Crystal record: TlNbSi2 (P63mc)

TlNbSi2 was derived from InVGe2 (P63mc; itself made from SiC by substitution) by replacing V by Nb, then replacing In by Tl, then replacing Ge by Si.

How was it computed?
PBE: plane-wave DFT (VASP), gave the structure
PET-MAD-S 1.6: machine-learned potential, relaxed for itself

Computing times, on virtual CPUs of a shared server
Method | k-points | One run
PBE (VASP) | 12×12×2 | 3.2 min on 1 CPU
PET-MAD-S 1.6 | n/a | under 1 s on 1 CPU
One run is the wall time to compute the 8-atom cell from scratch, at fixed geometry with those k-points, plus any analysis of its bands, orbitals and charges, which differs between methods.

A machine-learned potential finds that this structure, once disturbed, distorts and gains at least 74 meV per atom. The density of states is a broadened average over interpolated bands, and can be 20% or more from the value at the Fermi level itself.

What does the calculation predict?
Property | Method and value
Formation energy (eV/atom) | PBE gives 0.262, PET-MAD-S 1.6 gives 0.312
Volume per atom (Å³) | PBE gives 20.38, PET-MAD-S 1.6 gives 19.93
Density of states at E_F (states/eV per atom) | PBE gives 0.60

It has no band gap in PBE, and the states at the Fermi level are mainly Nb d.

What is known of its stability?
At 0 K, PET-MAD-S 1.6 finds it unstable, with imaginary vibration at the zone centre (down to 50i cm⁻¹). In PBE it is unstable against its elements.

Where are the atoms?
The crystal is hexagonal (P63mc). Its primitive cell in fractional coordinates:
a, b, c = 3.512, 3.512, 15.262 Å; α, β, γ = 90°, 90°, 120°
Nb 0.6667 0.3333 0.0021
Nb 0.3333 0.6667 0.5021
Si 0.6667 0.3333 0.8185
Si 0.3333 0.6667 0.3185
Si 0 0 0.4003
Si 0 0 0.9003
Tl 0 0 0.6552
Tl 0 0 0.1552